Relaxed structures: Li3NbO4

In Li3NbO4, one Nb atom in 4 was replaced by Sc, Fe or Au. All runs used one cell of 32 atoms, in which the atoms and the lattice relaxed.

Sc substituting for Nb in Li3NbO4 (I-43m), 1 in 4, spin-polarized, relaxed in HSE06:
{"group": "R3m", "cell": {"a": 11.889, "c": 7.341}, "sites": [["Li", "9b", 0.0932, 0.1864, 0.4276], ["Li", "9b", 0.1692, 0.3383, 0.0921], ["Li", "18c", 0.076, 0.4024, 0.4046], ["Nb", "9b", 0.1859, 0.0929, 0.0954], ["O", "3a", 0, 0, 0.225], ["O", "9b", 0.0774, 0.1549, 0.9356], ["O", "9b", 0.1597, 0.0799, 0.5825], ["O", "9b", 0.1742, 0.3484, 0.5857], ["O", "18c", 0.0917, 0.4217, 0.9068], ["Sc", "3a", 0, 0, 0.7502]]}

Sc substituting for Nb in Li3NbO4 (I-43m), 1 in 4, spin-polarized, relaxed in PBEsol:
{"group": "R3m", "cell": {"a": 11.867, "c": 7.287}, "sites": [["Li", "9b", 0.0895, 0.1791, 0.4294], ["Li", "9b", 0.1703, 0.3407, 0.0969], ["Li", "18c", 0.0811, 0.4043, 0.3998], ["Nb", "9b", 0.1867, 0.0934, 0.0935], ["O", "3a", 0, 0, 0.2289], ["O", "9b", 0.0775, 0.155, 0.9349], ["O", "9b", 0.1652, 0.0826, 0.587], ["O", "9b", 0.1723, 0.3446, 0.5853], ["O", "18c", 0.0916, 0.4217, 0.9091], ["Sc", "3a", 0, 0, 0.7366]]}

Sc substituting for Nb in Li3NbO4 (I-43m), 1 in 4, spin-polarized, relaxed in r2SCAN:
{"group": "R3m", "cell": {"a": 11.911, "c": 7.301}, "sites": [["Li", "9b", 0.0927, 0.1854, 0.4273], ["Li", "9b", 0.1695, 0.339, 0.0949], ["Li", "18c", 0.078, 0.4035, 0.4024], ["Nb", "9b", 0.1861, 0.0931, 0.0948], ["O", "3a", 0, 0, 0.229], ["O", "9b", 0.0776, 0.1552, 0.9345], ["O", "9b", 0.1639, 0.0819, 0.5854], ["O", "9b", 0.1735, 0.347, 0.5839], ["O", "18c", 0.0914, 0.4214, 0.9085], ["Sc", "3a", 0, 0, 0.7434]]}

Fe substituting for Nb in Li3NbO4 (I-43m), 1 in 4, spin-polarized, relaxed in HSE06:
{"group": "R3m", "cell": {"a": 11.774, "c": 7.168}, "sites": [["Fe", "3a", 0, 0, 0.73], ["Li", "9b", 0.087, 0.1739, 0.4337], ["Li", "9b", 0.1717, 0.3434, 0.0995], ["Li", "18c", 0.0855, 0.4111, 0.4045], ["Nb", "9b", 0.1871, 0.0936, 0.0904], ["O", "3a", 0, 0, 0.2244], ["O", "9b", 0.0739, 0.1477, 0.9147], ["O", "9b", 0.1464, 0.0732, 0.6027], ["O", "9b", 0.1712, 0.3424, 0.5862], ["O", "18c", 0.0916, 0.4235, 0.9061]]}

Fe substituting for Nb in Li3NbO4 (I-43m), 1 in 4, spin-polarized, relaxed in PBEsol:
{"group": "R3m", "cell": {"a": 11.759, "c": 7.15}, "sites": [["Fe", "3a", 0, 0, 0.7284], ["Li", "9b", 0.0867, 0.1733, 0.4321], ["Li", "9b", 0.1729, 0.3458, 0.1013], ["Li", "18c", 0.085, 0.4113, 0.4052], ["Nb", "9b", 0.1869, 0.0935, 0.0901], ["O", "3a", 0, 0, 0.2277], ["O", "9b", 0.074, 0.148, 0.9136], ["O", "9b", 0.1483, 0.0742, 0.6015], ["O", "9b", 0.1705, 0.341, 0.5852], ["O", "18c", 0.0904, 0.423, 0.9069]]}

Fe substituting for Nb in Li3NbO4 (I-43m), 1 in 4, spin-polarized, relaxed in r2SCAN:
{"group": "R3m", "cell": {"a": 11.779, "c": 7.167}, "sites": [["Fe", "3a", 0, 0, 0.7285], ["Li", "9b", 0.0869, 0.1738, 0.4328], ["Li", "9b", 0.1731, 0.3461, 0.1029], ["Li", "18c", 0.0856, 0.4113, 0.4047], ["Nb", "9b", 0.1876, 0.0938, 0.0904], ["O", "3a", 0, 0, 0.2263], ["O", "9b", 0.074, 0.148, 0.9129], ["O", "9b", 0.1479, 0.074, 0.6009], ["O", "9b", 0.1706, 0.3412, 0.5853], ["O", "18c", 0.0905, 0.4229, 0.9069]]}

Au substituting for Nb in Li3NbO4 (I-43m), 1 in 4, relaxed in HSE06:
{"group": "R3m", "cell": {"a": 11.846, "c": 7.309}, "sites": [["Au", "3a", 0, 0, 0.7443], ["Li", "9b", 0.0867, 0.1735, 0.438], ["Li", "9b", 0.1737, 0.3474, 0.1053], ["Li", "18c", 0.0865, 0.4081, 0.3994], ["Nb", "9b", 0.1898, 0.0949, 0.0964], ["O", "3a", 0, 0, 0.2138], ["O", "9b", 0.0765, 0.1531, 0.9194], ["O", "9b", 0.1564, 0.0782, 0.5891], ["O", "9b", 0.1725, 0.3451, 0.5888], ["O", "18c", 0.0915, 0.4232, 0.9058]]}

Au substituting for Nb in Li3NbO4 (I-43m), 1 in 4, relaxed in PBEsol:
{"group": "R3m", "cell": {"a": 11.836, "c": 7.309}, "sites": [["Au", "3a", 0, 0, 0.7439], ["Li", "9b", 0.0867, 0.1734, 0.4362], ["Li", "9b", 0.1738, 0.3476, 0.1046], ["Li", "18c", 0.0864, 0.4086, 0.4], ["Nb", "9b", 0.1899, 0.0949, 0.0968], ["O", "3a", 0, 0, 0.2156], ["O", "9b", 0.0772, 0.1544, 0.9199], ["O", "9b", 0.1577, 0.0788, 0.5874], ["O", "9b", 0.1721, 0.3442, 0.5883], ["O", "18c", 0.0902, 0.4227, 0.9068]]}

Au substituting for Nb in Li3NbO4 (I-43m), 1 in 4, relaxed in r2SCAN:
{"group": "R3m", "cell": {"a": 11.858, "c": 7.316}, "sites": [["Au", "3a", 0, 0, 0.7432], ["Li", "9b", 0.0869, 0.1738, 0.4368], ["Li", "9b", 0.1736, 0.3473, 0.1056], ["Li", "18c", 0.0867, 0.4083, 0.3998], ["Nb", "9b", 0.1903, 0.0952, 0.0968], ["O", "3a", 0, 0, 0.2152], ["O", "9b", 0.0773, 0.1546, 0.9194], ["O", "9b", 0.1578, 0.0789, 0.5872], ["O", "9b", 0.172, 0.3441, 0.5882], ["O", "18c", 0.0903, 0.4226, 0.9068]]}
